Relaxed structures: Hg4CdSe2Te3

In Hg4CdSe2Te3, every Hg atom was replaced by Be, Mg or Pb. Each began in the structure of Hg4CdSe2Te3, and the atoms and the lattice relaxed within its symmetry.

Be4CdSe2Te3 (R3m), relaxed in PBEsol (VASP):
{"group": "R3m", "cell": {"a": 3.96, "c": 48.93}, "sites": [["Be", "3a", 0, 0, 0.1969], ["Be", "3a", 0, 0, 0.5967], ["Be", "3a", 0, 0, 0.8052], ["Be", "3a", 0, 0, 0.9963], ["Cd", "3a", 0, 0, 0.4028], ["Se", "3a", 0, 0, 0.1516], ["Se", "3a", 0, 0, 0.7603], ["Te", "3a", 0, 0, 0.3462], ["Te", "3a", 0, 0, 0.5473], ["Te", "3a", 0, 0, 0.9468]]}

Mg4CdSe2Te3 (R3m), relaxed in PBEsol (VASP):
{"group": "R3m", "cell": {"a": 4.427, "c": 54.248}, "sites": [["Cd", "3a", 0, 0, 0.4051], ["Mg", "3a", 0, 0, 0.0015], ["Mg", "3a", 0, 0, 0.1943], ["Mg", "3a", 0, 0, 0.5979], ["Mg", "3a", 0, 0, 0.8007], ["Se", "3a", 0, 0, 0.1469], ["Se", "3a", 0, 0, 0.7534], ["Te", "3a", 0, 0, 0.3534], ["Te", "3a", 0, 0, 0.5466], ["Te", "3a", 0, 0, 0.9502]]}

Pb4CdSe2Te3 (R3m), unstable to distortion according to a learned potential, relaxed in r2SCAN (VASP):
{"group": "R3m", "cell": {"a": 4.399, "c": 72.519}, "sites": [["Cd", "3a", 0, 0, 0.4029], ["Pb", "3a", 0, 0, 0.0052], ["Pb", "3a", 0, 0, 0.1928], ["Pb", "3a", 0, 0, 0.5989], ["Pb", "3a", 0, 0, 0.7933], ["Se", "3a", 0, 0, 0.1457], ["Se", "3a", 0, 0, 0.7458], ["Te", "3a", 0, 0, 0.3612], ["Te", "3a", 0, 0, 0.5491], ["Te", "3a", 0, 0, 0.9552]]}

Pb4CdSe2Te3 (R3m), unstable to distortion according to a learned potential, relaxed in PBEsol (VASP):
{"group": "R3m", "cell": {"a": 4.372, "c": 70.319}, "sites": [["Cd", "3a", 0, 0, 0.5972], ["Pb", "3a", 0, 0, 0.2067], ["Pb", "3a", 0, 0, 0.4017], ["Pb", "3a", 0, 0, 0.8076], ["Pb", "3a", 0, 0, 0.9956], ["Se", "3a", 0, 0, 0.2535], ["Se", "3a", 0, 0, 0.8537], ["Te", "3a", 0, 0, 0.0447], ["Te", "3a", 0, 0, 0.4505], ["Te", "3a", 0, 0, 0.6389]]}

Pb4CdSe2Te3 (R3m), held on the lattice of Hg4CdSe2Te3, relaxed in r2SCAN (VASP):
{"group": "R3m", "cell": {"a": 4.54, "c": 55.484}, "sites": [["Cd", "3a", 0, 0, 0.4179], ["Pb", "3a", 0, 0, 0.0091], ["Pb", "3a", 0, 0, 0.1804], ["Pb", "3a", 0, 0, 0.595], ["Pb", "3a", 0, 0, 0.8074], ["Se", "3a", 0, 0, 0.1239], ["Se", "3a", 0, 0, 0.7547], ["Te", "3a", 0, 0, 0.3674], ["Te", "3a", 0, 0, 0.5403], ["Te", "3a", 0, 0, 0.9538]]}

Pb4CdSe2Te3 (R3m), held on the lattice of Hg4CdSe2Te3, relaxed in PBEsol (VASP):
{"group": "R3m", "cell": {"a": 4.5, "c": 55.032}, "sites": [["Cd", "3a", 0, 0, 0.5813], ["Pb", "3a", 0, 0, 0.1921], ["Pb", "3a", 0, 0, 0.4052], ["Pb", "3a", 0, 0, 0.8203], ["Pb", "3a", 0, 0, 0.9907], ["Se", "3a", 0, 0, 0.2455], ["Se", "3a", 0, 0, 0.8772], ["Te", "3a", 0, 0, 0.046], ["Te", "3a", 0, 0, 0.4597], ["Te", "3a", 0, 0, 0.632]]}
